Crystal record: Ti6PdSb2 (P-62m)

The starting structure is a calculated one from the Open Quantum Materials Database.

Method
r2SCAN: meta-GGA DFT (our DFT code), gave the structure
HSE06: hybrid DFT (our DFT code), relaxed for itself

Computing times, on virtual CPUs of a shared AMD EPYC server
Method | k-points | One run
r2SCAN (our DFT code) | 5×5×9 | 54 s on 1 CPU
rMS-RPBEl (VASP) | 5×5×9 | not given
LAK (VASP) | 5×5×9 | not given
HSE06 (our DFT code) | 5×5×9 | 61 s on 6 CPUs
HISS+SOC (our DFT code) | 5×5×9 | 4.8 min on 16 CPUs
One run is the wall time to compute the 9-atom cell from scratch, at fixed geometry with those k-points, plus any analysis of its bands, orbitals and charges, which differs between methods.

The resistivity is only the part that phonons cause in a perfect, ordered crystal, by the Boltzmann equation with harmonic phonons and no thermal expansion. In tests, half of 74 compounds measured 1.1 to 2 times r2SCAN's value, or 1.2 to 2.1 times PBEsol's, in part from their defects. A quarter measured more, carbides often several times as much, and a few about a third less than was computed. With a mean free path under about 3 nm a real metal's resistivity begins to saturate. That is left out, and may be why PBEsol puts titanium's and vanadium's about 25% high. Vanadium's is 60% high in r2SCAN, which makes its coupling too strong. The mean over directions is the inverse of the mean conductivity, and is near a polycrystal's value. HSE06 tends to make a metal's bands too wide and its moments too large, so a GGA is often nearer to measurement.

Structure
The crystal is hexagonal (P-62m). Its primitive cell in POSCAR format:
Ti6PdSb2
1.0
7.3539 0 0
-3.677 6.3687 0
0 0 3.4618
Ti Pd Sb
6 1 2
Direct
0.4014 0 0
0.5986 0.5986 0
0 0.4014 0
0.7472 0 0.5
0.2527 0.2527 0.5
0 0.7472 0.5
0 0 0
0.3333 0.6667 0.5
0.6667 0.3333 0.5

Stability
At 0 K, r2SCAN finds no imaginary vibration in a supercell of 144 atoms.

Properties
Property | Method and value
Formation energy (eV/atom) | r2SCAN gives −0.485, HSE06 gives −0.499
Volume per atom (Å³) | r2SCAN gives 18.01, HSE06 gives 17.74
Resistivity from phonons at 300 K (mean over directions), in μΩ cm | r2SCAN gives 66.6

It has no band gap in r2SCAN, and the states at the Fermi level are mainly Ti d. It has none in HSE06 or HISS+SOC either.